Relaxed structures: GeSi2N4

In GeSi2N4, one N atom in 16 (site 6 of 8) was replaced by C, O or Se. All runs used one cell of 28 atoms, in which the atoms and the lattice relaxed.

C substituting for N (site 6 of 8) in GeSi2N4 (Pm), 1 in 16, spin-polarized, relaxed in PBEsol (GPAW):
28
Lattice="0 -5.9914 0 7.866 0 -0.0099 -3.9415 2.9957 6.7459" pbc="T T T"
N 5.411 -2.996 0.26
N 5.391 0 0.267
Si 5.368 -4.487 1.18
Si 5.368 -1.504 1.18
Si 2.297 -4.461 1.553
Si 2.297 -1.531 1.553
N 1.405 -2.996 1.989
C 1.404 0 2.039
N -1.087 -4.485 2.239
N 3.941 -4.466 2.172
N -1.087 -1.507 2.239
N 3.941 -1.525 2.172
Si -0.229 -2.996 2.704
Si -0.293 0 2.761
Ge 4.204 -1.503 3.988
Ge 4.204 1.503 3.988
N -0.084 -2.996 4.454
N -0.104 0 4.493
N 5.037 -2.996 4.619
N 2.481 -1.496 4.624
N 5.043 0 4.584
N 2.481 1.496 4.624
Ge 1.609 -2.996 5.165
Ge 1.604 0 5.164
Si -1.397 -2.996 5.601
Si -1.421 0 5.609
N -1.42 -1.494 6.543
N -1.42 1.494 6.543

O substituting for N (site 6 of 8) in GeSi2N4 (Pm), 1 in 16, relaxed in PBEsol (GPAW):
28
Lattice="0 -5.9991 0 7.855 0 0.0159 -3.9135 2.9995 6.7377" pbc="T T T"
N 5.392 -3 0.291
N 5.393 0 0.298
Si 5.368 -4.493 1.205
Si 5.368 -1.506 1.205
Si 2.304 -4.439 1.56
Si 2.304 -1.56 1.56
N 1.399 -3 2.016
O 1.39 0 2.013
N -1.048 -4.5 2.218
N 3.928 -4.492 2.189
N -1.048 -1.5 2.218
N 3.928 -1.507 2.189
Si -0.231 -3 2.728
Si -0.293 0 2.754
Ge 4.211 -1.502 4.011
Ge 4.211 1.502 4.011
N -0.074 -3 4.469
N -0.069 0 4.472
N 5.057 -3 4.613
N 2.493 -1.499 4.638
N 5.07 0 4.589
N 2.493 1.499 4.638
Ge 1.627 -3 5.185
Ge 1.633 0 5.186
Si -1.391 -3 5.599
Si -1.392 0 5.6
N -1.42 -1.5 6.548
N -1.42 1.5 6.548

Se substituting for N (site 6 of 8) in GeSi2N4 (Pm), 1 in 16, spin-polarized, relaxed in PBEsol (GPAW):
28
Lattice="0 -6.049 0 7.9586 0 -0.1989 -4.1504 3.0245 6.9622" pbc="T T T"
N 5.434 -3.024 0.193
N 5.434 0 0.206
Si 5.325 -4.529 1.122
Si 5.325 -1.52 1.122
Si 2.386 -4.212 1.339
Si 2.386 -1.837 1.339
Se 0.994 0 1.428
N 1.235 -3.024 2.041
N 3.9 -4.551 2.141
N 3.9 -1.498 2.141
N -1.294 -4.497 2.458
N -1.294 -1.552 2.458
Si -0.359 -3.024 2.852
Si -0.64 0 2.983
Ge 4.163 -1.514 3.971
Ge 4.163 1.514 3.971
N 5.104 0 4.443
N 5.031 -3.024 4.533
N -0.111 -3.024 4.578
N -0.11 0 4.598
N 2.504 -1.508 4.808
N 2.504 1.508 4.808
Ge 1.59 -3.024 5.312
Ge 1.596 0 5.309
Si -1.47 -3.024 5.676
Si -1.452 0 5.695
N -1.463 -1.503 6.58
N -1.463 1.503 6.58
